Relaxed structures: ZrSnPtSe3Te3

Biaxial strain was applied to ZrSnPtSe3Te3 in the (100) plane. Positive strain is tensile. Indices refer to the conventional cell of the ordered crystal (Cm). On the hexagonal axes of the simpler crystal in which Sn and Pt aren't told apart, (100) is of the type {0001}. The atoms and the rest of the lattice relaxed, so that the only stress is the imposed one.

ZrSnPtSe3Te3 (Cm), relaxed in r2SCAN+D3(BJ):
{"group": "Cm", "cell": {"a": 37.604, "b": 3.886, "c": 6.716, "beta": 100.21}, "sites": [["Pt", "2a", 0.3424, 0.5, 0.8432], ["Pt", "2a", 0.4948, 0, 0.4945], ["Se", "2a", 0.031, 0, 0.6747], ["Se", "2a", 0.0338, 0.5, 0.2221], ["Se", "2a", 0.3803, 0, 0.027], ["Se", "2a", 0.3832, 0.5, 0.576], ["Se", "2a", 0.4563, 0, 0.7667], ["Se", "2a", 0.4584, 0.5, 0.3119], ["Sn", "2a", 0.3458, 0, 0.3452], ["Sn", "2a", 0.4949, 0.5, 0.9947], ["Te", "2a", 0.1136, 0.5, 0.9466], ["Te", "2a", 0.1146, 0, 0.4468], ["Te", "2a", 0.2119, 0, 0.8777], ["Te", "2a", 0.2127, 0.5, 0.3779], ["Te", "2a", 0.2984, 0.5, 0.1158], ["Te", "2a", 0.3018, 0, 0.6544], ["Zr", "2a", 0.1631, 0.5, 0.6624], ["Zr", "2a", 0.1632, 0, 0.1622]]}

ZrSnPtSe3Te3 (Cm), +0.8% biaxial strain in the (100) plane, relaxed in r2SCAN+D3(BJ):
{"group": "Cm", "cell": {"a": 37.25, "b": 3.917, "c": 6.769, "beta": 100.4}, "sites": [["Pt", "2a", 0.0059, 0.5, 0.5057], ["Pt", "2a", 0.1569, 0, 0.1565], ["Se", "2a", 0.0423, 0, 0.6882], ["Se", "2a", 0.0443, 0.5, 0.2338], ["Se", "2a", 0.1162, 0, 0.4238], ["Se", "2a", 0.1189, 0.5, 0.9724], ["Se", "2a", 0.4668, 0, 0.7775], ["Se", "2a", 0.4695, 0.5, 0.3261], ["Sn", "2a", 0.0056, 0, 0.0054], ["Sn", "2a", 0.1538, 0.5, 0.6548], ["Te", "2a", 0.1976, 0.5, 0.3442], ["Te", "2a", 0.2011, 0, 0.885], ["Te", "2a", 0.2871, 0, 0.622], ["Te", "2a", 0.2881, 0.5, 0.1222], ["Te", "2a", 0.3855, 0.5, 0.5533], ["Te", "2a", 0.3866, 0, 0.0536], ["Zr", "2a", 0.3369, 0.5, 0.8378], ["Zr", "2a", 0.3369, 0, 0.3378]]}

ZrSnPtSe3Te3 (Cm), +0.8% biaxial strain in the (100) plane, relaxed in rVV10:
{"group": "Cm", "cell": {"a": 36.593, "b": 4.011, "c": 6.926, "beta": 100.86}, "sites": [["Pt", "2a", 0.3444, 0.5, 0.8434], ["Pt", "2a", 0.493, 0, 0.494], ["Se", "2a", 0.031, 0, 0.6743], ["Se", "2a", 0.0339, 0.5, 0.2258], ["Se", "2a", 0.3839, 0, 0.0293], ["Se", "2a", 0.3864, 0.5, 0.5788], ["Se", "2a", 0.4532, 0, 0.7634], ["Se", "2a", 0.455, 0.5, 0.3096], ["Sn", "2a", 0.3469, 0, 0.3444], ["Sn", "2a", 0.4939, 0.5, 0.9954], ["Te", "2a", 0.112, 0.5, 0.9453], ["Te", "2a", 0.1133, 0, 0.4458], ["Te", "2a", 0.2128, 0, 0.879], ["Te", "2a", 0.2141, 0.5, 0.3796], ["Te", "2a", 0.2983, 0.5, 0.1116], ["Te", "2a", 0.3018, 0, 0.6555], ["Zr", "2a", 0.163, 0.5, 0.6625], ["Zr", "2a", 0.163, 0, 0.1624]]}

ZrSnPtSe3Te3 (Cm), +1.6% biaxial strain in the (100) plane, relaxed in r2SCAN+D3(BJ):
{"group": "Cm", "cell": {"a": 36.888, "b": 3.948, "c": 6.823, "beta": 100.61}, "sites": [["Pt", "2a", 0.0064, 0.5, 0.5059], ["Pt", "2a", 0.1562, 0, 0.1563], ["Se", "2a", 0.043, 0, 0.6883], ["Se", "2a", 0.0448, 0.5, 0.2344], ["Se", "2a", 0.1157, 0, 0.4233], ["Se", "2a", 0.1182, 0.5, 0.9719], ["Se", "2a", 0.4673, 0, 0.777], ["Se", "2a", 0.47, 0.5, 0.3269], ["Sn", "2a", 0.0061, 0, 0.0054], ["Sn", "2a", 0.1534, 0.5, 0.6548], ["Te", "2a", 0.1971, 0.5, 0.343], ["Te", "2a", 0.2006, 0, 0.8859], ["Te", "2a", 0.287, 0, 0.6218], ["Te", "2a", 0.288, 0.5, 0.122], ["Te", "2a", 0.3857, 0.5, 0.5536], ["Te", "2a", 0.3867, 0, 0.0538], ["Zr", "2a", 0.3369, 0.5, 0.8378], ["Zr", "2a", 0.337, 0, 0.3379]]}

ZrSnPtSe3Te3 (Cm), +1.6% biaxial strain in the (100) plane, relaxed in rVV10:
{"group": "Cm", "cell": {"a": 36.279, "b": 4.042, "c": 6.981, "beta": 101.08}, "sites": [["Pt", "2a", 0.3448, 0.5, 0.8434], ["Pt", "2a", 0.4927, 0, 0.4938], ["Se", "2a", 0.0308, 0, 0.6737], ["Se", "2a", 0.0336, 0.5, 0.2262], ["Se", "2a", 0.3844, 0, 0.0293], ["Se", "2a", 0.3867, 0.5, 0.5794], ["Se", "2a", 0.4529, 0, 0.7624], ["Se", "2a", 0.4545, 0.5, 0.3098], ["Sn", "2a", 0.3471, 0, 0.3442], ["Sn", "2a", 0.4936, 0.5, 0.9954], ["Te", "2a", 0.112, 0.5, 0.9453], ["Te", "2a", 0.1133, 0, 0.4457], ["Te", "2a", 0.2129, 0, 0.8793], ["Te", "2a", 0.2142, 0.5, 0.38], ["Te", "2a", 0.2986, 0.5, 0.1107], ["Te", "2a", 0.3021, 0, 0.6563], ["Zr", "2a", 0.163, 0.5, 0.6626], ["Zr", "2a", 0.163, 0, 0.1625]]}

ZrSnPtSe3Te3 (Cm), +2.4% biaxial strain in the (100) plane, relaxed in r2SCAN+D3(BJ):
{"group": "Cm", "cell": {"a": 36.527, "b": 3.979, "c": 6.877, "beta": 100.84}, "sites": [["Pt", "2a", 0.007, 0.5, 0.5062], ["Pt", "2a", 0.1556, 0, 0.156], ["Se", "2a", 0.0436, 0, 0.6885], ["Se", "2a", 0.0452, 0.5, 0.2352], ["Se", "2a", 0.1152, 0, 0.4226], ["Se", "2a", 0.1176, 0.5, 0.9714], ["Se", "2a", 0.4678, 0, 0.7766], ["Se", "2a", 0.4704, 0.5, 0.3276], ["Sn", "2a", 0.0065, 0, 0.0055], ["Sn", "2a", 0.153, 0.5, 0.6547], ["Te", "2a", 0.1966, 0.5, 0.342], ["Te", "2a", 0.2002, 0, 0.8867], ["Te", "2a", 0.2868, 0, 0.6214], ["Te", "2a", 0.2879, 0.5, 0.1217], ["Te", "2a", 0.3858, 0.5, 0.5539], ["Te", "2a", 0.3869, 0, 0.0541], ["Zr", "2a", 0.3369, 0.5, 0.8379], ["Zr", "2a", 0.337, 0, 0.3379]]}

ZrSnPtSe3Te3 (Cm), +2.4% biaxial strain in the (100) plane, relaxed in rVV10:
{"group": "Cm", "cell": {"a": 35.967, "b": 4.074, "c": 7.036, "beta": 101.27}, "sites": [["Pt", "2a", 0.0076, 0.5, 0.509], ["Pt", "2a", 0.1549, 0, 0.1532], ["Se", "2a", 0.0458, 0, 0.402], ["Se", "2a", 0.0474, 0.5, 0.8564], ["Se", "2a", 0.113, 0, 0.8062], ["Se", "2a", 0.1152, 0.5, 0.2596], ["Se", "2a", 0.4668, 0, 0.1602], ["Se", "2a", 0.4695, 0.5, 0.6121], ["Sn", "2a", 0.0067, 0, 0.0088], ["Sn", "2a", 0.1527, 0.5, 0.6497], ["Te", "2a", 0.1976, 0.5, 0.0522], ["Te", "2a", 0.2011, 0, 0.5123], ["Te", "2a", 0.2857, 0, 0.9514], ["Te", "2a", 0.2871, 0.5, 0.4536], ["Te", "2a", 0.3868, 0.5, 0.219], ["Te", "2a", 0.3881, 0, 0.7213], ["Zr", "2a", 0.337, 0.5, 0.8364], ["Zr", "2a", 0.337, 0, 0.3365]]}

ZrSnPtSe3Te3 (Cm), +2.4% biaxial strain in the (100) plane, other dimensions held, relaxed in r2SCAN+D3(BJ):
{"group": "Cm", "cell": {"a": 37.638, "b": 3.979, "c": 6.877, "beta": 100.45}, "sites": [["Pt", "2a", 0.0064, 0.5, 0.5072], ["Pt", "2a", 0.1562, 0, 0.1547], ["Se", "2a", 0.0419, 0, 0.6875], ["Se", "2a", 0.0438, 0.5, 0.2356], ["Se", "2a", 0.1165, 0, 0.4221], ["Se", "2a", 0.1192, 0.5, 0.9721], ["Se", "2a", 0.4683, 0, 0.7789], ["Se", "2a", 0.4709, 0.5, 0.3299], ["Sn", "2a", 0.0061, 0, 0.007], ["Sn", "2a", 0.1534, 0.5, 0.653], ["Te", "2a", 0.196, 0.5, 0.3394], ["Te", "2a", 0.1995, 0, 0.8837], ["Te", "2a", 0.2884, 0, 0.6235], ["Te", "2a", 0.2892, 0.5, 0.1236], ["Te", "2a", 0.3846, 0.5, 0.5527], ["Te", "2a", 0.3855, 0, 0.0527], ["Zr", "2a", 0.337, 0.5, 0.8382], ["Zr", "2a", 0.337, 0, 0.3382]]}

ZrSnPtSe3Te3 (Cm), +2.4% biaxial strain in the (100) plane, other dimensions held, relaxed in rVV10:
{"group": "Cm", "cell": {"a": 36.954, "b": 4.074, "c": 7.036, "beta": 100.89}, "sites": [["Pt", "2a", 0.0078, 0.5, 0.5074], ["Pt", "2a", 0.1546, 0, 0.1546], ["Se", "2a", 0.045, 0, 0.6893], ["Se", "2a", 0.0468, 0.5, 0.2387], ["Se", "2a", 0.1135, 0, 0.4189], ["Se", "2a", 0.116, 0.5, 0.9704], ["Se", "2a", 0.4677, 0, 0.7753], ["Se", "2a", 0.4705, 0.5, 0.3297], ["Sn", "2a", 0.0069, 0, 0.0059], ["Sn", "2a", 0.1525, 0.5, 0.6538], ["Te", "2a", 0.1963, 0.5, 0.3393], ["Te", "2a", 0.2, 0, 0.8871], ["Te", "2a", 0.2872, 0, 0.6225], ["Te", "2a", 0.2883, 0.5, 0.1228], ["Te", "2a", 0.3859, 0.5, 0.5538], ["Te", "2a", 0.3869, 0, 0.0541], ["Zr", "2a", 0.3371, 0.5, 0.8383], ["Zr", "2a", 0.3372, 0, 0.3383]]}
